Relaxed structures: Li2S

One point defect at a time was put into Li2S: Li vacancy; S vacancy; H interstitial. The perfect cell has 48 atoms. Its lattice was held, and the atoms relaxed.

A neutral Li vacancy in Li2S (Fm-3m), 48-atom cell, relaxed in PBEsol (VASP):
{"group": "I-43m", "cell": {"a": 11.309}, "sites": [["Li", "6b", 0, 0, 0.5], ["Li", "8c", 0.2464, 0.2464, 0.2464], ["Li", "12d", 0, 0.25, 0.5], ["Li", "12e", 0, 0, 0.2354], ["Li", "24g", 0.0035, 0.2509, 0.7491], ["S", "8c", 0.1312, 0.1312, 0.8688], ["S", "24g", 0.1232, 0.1232, 0.3734]]}

A neutral S vacancy in Li2S (Fm-3m), 48-atom cell, relaxed in PBEsol (VASP):
{"group": "Im-3m", "cell": {"a": 11.309}, "sites": [["Li", "16f", 0.1253, 0.1253, 0.1253], ["Li", "48k", 0.125, 0.125, 0.3748], ["S", "6b", 0, 0, 0.5], ["S", "24h", 0, 0.2496, 0.2496]]}

A neutral H interstitial in Li2S (Fm-3m), 48-atom cell, spin-polarized, relaxed in PBEsol (VASP):
{"group": "I4mm", "cell": {"a": 11.309, "c": 11.309}, "sites": [["H", "2a", 0, 0, 0.4991], ["Li", "8c", 0.1235, 0.1235, 0.3765], ["Li", "8c", 0.1235, 0.1235, 0.6236], ["Li", "8c", 0.1254, 0.1254, 0.8753], ["Li", "8c", 0.1254, 0.1254, 0.1247], ["Li", "16e", 0.1247, 0.3746, 0.1254], ["Li", "16e", 0.1247, 0.3746, 0.8746], ["S", "2a", 0, 0, 0.2475], ["S", "2a", 0, 0, 0.7524], ["S", "4b", 0, 0.5, 0.25], ["S", "8c", 0.25, 0.25, 0.75], ["S", "8d", 0, 0.25, 0], ["S", "8d", 0, 0.2524, 0.5]]}
